Computed properties of Fe3Sn (Fm-3m)

The starting structure is that of Fe3Si (Fm-3m), with Si replaced by Sn.

How was it computed?
The DFT code relaxed the cell in PBEsol, with the DFT code's soft PAW datasets, plane waves to 420 eV, Gaussian smearing of 0.1 eV. That geometry also served for r2SCAN. A copy was also relaxed with the machine-learned potential MACE-MPA-0.

Computing times, on virtual CPUs of a shared Intel Xeon (Granite Rapids) server
Method | k-points | One run
PBEsol | 11×11×11 | 37 s on 1 CPU
r2SCAN | 11×11×11 | 70 s on 1 CPU
MACE-MPA-0 | n/a | under 1 s on 1 CPU
One run is the wall time to compute the 4-atom cell from scratch, at fixed geometry with those k-points, plus any analysis of its bands, orbitals and charges, which differs between methods.

The density of states is a broadened average over interpolated bands, and can be 20% or more from the value at the Fermi level itself. Bulk Fe3Sn was computed with parallel spins. At its relaxed geometry under PBEsol, one antiparallel start ends about 90 meV per magnetic atom higher, and no other order was tried.

Where are the atoms?
The crystal is cubic (Fm-3m). Its primitive cell in JSON:
{"lattice_angstrom": [[0.0, 2.9569, 2.9569], [2.9569, 0.0, 2.9569], [2.9569, 2.9569, 0.0]], "species": ["Fe", "Fe", "Fe", "Sn"], "fractional": [[0.75, 0.75, 0.75], [0.25, 0.25, 0.25], [0.5, 0.5, 0.5], [0.0, 0.0, 0.0]]}

What does the calculation predict?
Property | PBEsol | MACE-MPA-0 | r2SCAN
Formation energy (eV/atom) | 0.058 | 0.088 | n/a
Spin moment per atom (μB) | 1.53 | n/a | 1.81
Volume per atom (Å³) | 12.93 | 13.66 | n/a
Bulk modulus (GPa) | 172 | 161 | n/a
Density of states at E_F (states/eV per atom) | 0.85 | n/a | 0.80
Shear modulus (GPa) | 50 | 50 | n/a
Highest phonon at Γ (cm⁻¹) | 256 | 225 | n/a

It has no band gap in PBEsol, and the states at the Fermi level are mainly Fe d.

What has been measured?
A sample of this composition has been made, with a cell that fits P63/mmc (Vekilova et al., 2018).

What is known of its stability?
At 0 K, PBEsol finds no imaginary vibration at the zone centre. In PBEsol it is unstable against its elements.